Relaxed structures: SrCa2Cu9

Films of SrCa2Cu9 with (100) faces were cut to different thicknesses. Each has the bulk's composition, and bare surfaces. Indices refer to the conventional cell of the ordered crystal (C2/m). The in-plane lattice was held at the bulk's, and all atoms relaxed.

SrCa2Cu9 (C2/m), relaxed in r2SCAN+D3(BJ):
{"group": "C2/m", "cell": {"a": 8.981, "b": 5.178, "c": 8.732, "beta": 110.11}, "sites": [["Ca", "4i", 0.1427, 0, 0.4284], ["Cu", "2d", 0, 0.5, 0.5], ["Cu", "4i", 0.0795, 0.5, 0.2447], ["Cu", "4i", 0.1684, 0.5, 0.0052], ["Cu", "8j", 0.1674, 0.2532, 0.7551], ["Sr", "2a", 0, 0, 0]]}

The (100) surface of SrCa2Cu9 (C2/m), 4.2 Å film, relaxed in r2SCAN:
12
Lattice="8.8019 0 0 0 5.231 0 0 0 15.8345" pbc="T T F"
Ca 5.056 2.615 6.385
Cu 1.028 0 6.708
Cu 7.71 1.354 6.865
Cu 7.71 3.876 6.865
Cu 3.47 0 7.121
Cu 5.949 0 7.917
Sr 1.548 2.615 7.917
Cu 8.429 0 8.713
Cu 4.188 1.354 8.969
Cu 4.188 3.876 8.969
Cu 2.068 0 9.127
Ca 6.842 2.615 9.45

The (100) surface of SrCa2Cu9 (C2/m), 4.2 Å film, relaxed in PBEsol:
12
Lattice="8.7515 0 0 0 5.1789 0 0 0 15.8345" pbc="T T F"
Ca 5.021 2.589 6.413
Cu 1.024 0 6.711
Cu 7.667 1.343 6.86
Cu 7.667 3.836 6.86
Cu 3.45 0 7.118
Cu 5.915 0 7.917
Sr 1.539 2.589 7.917
Cu 8.38 0 8.717
Cu 4.164 1.343 8.975
Cu 4.164 3.836 8.975
Cu 2.055 0 9.123
Ca 6.809 2.589 9.421

The (100) surface of SrCa2Cu9 (C2/m), 4.2 Å film, relaxed in r2SCAN+D3(BJ):
12
Lattice="8.7285 0 0 0 5.1794 0 0 0 15.8345" pbc="T T F"
Ca 4.997 2.59 6.381
Cu 1.028 0 6.677
Cu 7.644 1.34 6.839
Cu 7.644 3.84 6.839
Cu 3.441 0 7.136
Cu 5.9 0 7.917
Sr 1.535 2.59 7.917
Cu 8.359 0 8.698
Cu 4.155 1.34 8.995
Cu 4.155 3.84 8.995
Cu 2.043 0 9.157
Ca 6.802 2.59 9.454

The (100) surface of SrCa2Cu9 (C2/m), 8.4 Å film, relaxed in r2SCAN:
24
Lattice="8.8019 0 0 0 5.231 0 0 0 20.0489" pbc="T T F"
Ca 5.035 2.615 6.316
Cu 1.123 0 6.702
Cu 7.742 1.282 6.675
Cu 7.742 3.949 6.675
Cu 3.501 0 7.365
Sr 1.599 2.615 7.823
Cu 5.922 0 7.867
Cu 8.456 0 8.674
Ca 7.007 2.615 9.09
Cu 4.242 1.341 9.279
Cu 4.242 3.89 9.279
Cu 2.047 0 9.378
Cu 2.598 2.615 10.671
Cu 0.403 1.274 10.77
Cu 0.403 3.957 10.77
Ca 6.439 0 10.959
Cu 4.991 2.615 11.375
Sr 3.046 0 12.226
Cu 7.524 2.615 12.182
Cu 1.144 2.615 12.684
Cu 3.522 2.615 13.347
Cu 5.705 1.333 13.374
Cu 5.705 3.898 13.374
Ca 8.412 0 13.733

The (100) surface of SrCa2Cu9 (C2/m), 8.4 Å film, relaxed in PBEsol:
24
Lattice="8.7515 0 0 0 5.1789 0 0 0 20.0489" pbc="T T F"
Ca 4.995 2.589 6.371
Cu 1.112 0 6.722
Cu 7.698 1.285 6.689
Cu 7.698 3.894 6.689
Cu 3.476 0 7.367
Cu 5.895 0 7.879
Sr 1.584 2.589 7.853
Cu 8.399 0 8.686
Ca 6.974 2.589 9.099
Cu 4.224 1.325 9.283
Cu 4.224 3.854 9.283
Cu 2.035 0 9.38
Cu 2.583 2.589 10.669
Cu 0.395 1.265 10.766
Cu 0.395 3.914 10.766
Ca 6.395 0 10.95
Cu 4.971 2.589 11.363
Sr 3.034 0 12.195
Cu 7.474 2.589 12.17
Cu 1.142 2.589 12.682
Cu 3.506 2.589 13.327
Cu 5.672 1.304 13.36
Cu 5.672 3.875 13.36
Ca 8.375 0 13.677

The (100) surface of SrCa2Cu9 (C2/m), 8.4 Å film, relaxed in r2SCAN+D3(BJ):
24
Lattice="8.7285 0 0 0 5.1794 0 0 0 20.0489" pbc="T T F"
Ca 4.977 2.59 6.307
Cu 1.118 0 6.681
Cu 7.676 1.278 6.668
Cu 7.676 3.902 6.668
Cu 3.475 0 7.364
Sr 1.585 2.59 7.829
Cu 5.879 0 7.873
Cu 8.386 0 8.668
Ca 6.944 2.59 9.087
Cu 4.213 1.325 9.286
Cu 4.213 3.855 9.286
Cu 2.034 0 9.387
Cu 2.572 2.59 10.662
Cu 0.394 1.265 10.763
Cu 0.394 3.914 10.763
Ca 6.391 0 10.962
Cu 4.949 2.59 11.381
Sr 3.021 0 12.22
Cu 7.456 2.59 12.176
Cu 1.132 2.59 12.685
Cu 5.659 1.312 13.381
Cu 3.488 2.59 13.368
Cu 5.659 3.868 13.381
Ca 8.358 0 13.742

The (100) surface of SrCa2Cu9 (C2/m), 12.6 Å film, relaxed in r2SCAN:
36
Lattice="8.8019 0 0 0 5.231 0 0 0 24.2633" pbc="T T F"
Ca 5.042 2.615 6.273
Cu 1.12 0 6.697
Cu 7.739 1.283 6.665
Cu 7.739 3.948 6.665
Cu 3.513 0 7.346
Cu 5.913 0 7.842
Sr 1.607 2.615 7.773
Cu 8.443 0 8.675
Ca 6.986 2.615 9.07
Cu 2.034 0 9.325
Cu 4.242 1.354 9.271
Cu 4.242 3.877 9.271
Cu 0.433 1.334 10.709
Cu 2.62 2.615 10.672
Cu 0.433 3.897 10.709
Ca 6.408 0 10.923
Cu 5 2.615 11.478
Sr 3.097 0 12.132
Cu 7.498 2.615 12.132
Cu 1.194 2.615 12.785
Ca 8.587 0 13.34
Cu 5.761 1.334 13.554
Cu 3.573 2.615 13.591
Cu 5.761 3.897 13.554
Cu 4.159 0 14.938
Cu 1.951 1.354 14.992
Cu 1.951 3.877 14.992
Ca 8.009 2.615 15.193
Cu 6.552 0 15.589
Cu 0.28 0 16.422
Sr 4.586 2.615 16.49
Cu 2.68 0 16.917
Cu 5.073 0 17.566
Cu 7.256 1.283 17.599
Cu 7.256 3.948 17.599
Ca 1.151 2.615 17.99

The (100) surface of SrCa2Cu9 (C2/m), 12.6 Å film, relaxed in PBEsol:
36
Lattice="8.7515 0 0 0 5.1789 0 0 0 24.2633" pbc="T T F"
Ca 5.005 2.589 6.351
Cu 1.116 0 6.73
Cu 7.7 1.285 6.697
Cu 7.7 3.894 6.697
Cu 3.492 0 7.367
Sr 1.596 2.589 7.826
Cu 5.889 0 7.874
Cu 8.391 0 8.701
Ca 6.958 2.589 9.1
Cu 2.031 0 9.348
Cu 4.228 1.335 9.294
Cu 4.228 3.844 9.294
Cu 0.428 1.316 10.723
Cu 2.604 2.589 10.689
Cu 0.428 3.863 10.723
Ca 6.368 0 10.936
Cu 4.973 2.589 11.474
Sr 3.079 0 12.132
Cu 7.455 2.589 12.132
Cu 1.185 2.589 12.789
Ca 8.541 0 13.328
Cu 5.73 1.316 13.541
Cu 5.73 3.863 13.541
Cu 3.554 2.589 13.574
Cu 4.127 0 14.915
Cu 1.93 1.335 14.969
Cu 1.93 3.844 14.969
Ca 7.951 2.589 15.163
Cu 6.518 0 15.562
Cu 0.268 0 16.389
Sr 4.561 2.589 16.438
Cu 2.666 0 16.896
Cu 5.042 0 17.533
Cu 7.209 1.285 17.566
Cu 7.209 3.894 17.566
Ca 1.152 2.589 17.912

The (100) surface of SrCa2Cu9 (C2/m), 12.6 Å film, relaxed in r2SCAN+D3(BJ):
36
Lattice="8.7285 0 0 0 5.1794 0 0 0 24.2633" pbc="T T F"
Ca 4.986 2.59 6.282
Cu 1.122 0 6.693
Cu 7.679 1.279 6.674
Cu 7.679 3.9 6.674
Cu 3.489 0 7.361
Sr 1.598 2.59 7.8
Cu 5.874 0 7.864
Cu 8.377 0 8.683
Ca 6.929 2.59 9.082
Cu 2.026 0 9.349
Cu 4.215 1.337 9.292
Cu 4.215 3.843 9.292
Cu 0.423 1.317 10.718
Cu 2.597 2.59 10.684
Cu 0.423 3.862 10.718
Ca 6.359 0 10.929
Cu 4.963 2.59 11.479
Sr 3.071 0 12.132
Cu 7.435 2.59 12.132
Cu 1.179 2.59 12.785
Ca 8.511 0 13.334
Cu 5.718 1.317 13.545
Cu 5.718 3.862 13.545
Cu 3.545 2.59 13.579
Cu 4.116 0 14.914
Cu 1.926 1.337 14.971
Cu 1.926 3.843 14.971
Ca 7.941 2.59 15.181
Cu 6.493 0 15.58
Cu 0.267 0 16.4
Sr 4.544 2.59 16.464
Cu 2.652 0 16.902
Cu 5.02 0 17.571
Cu 7.191 1.279 17.59
Cu 7.191 3.9 17.59
Ca 1.155 2.59 17.981
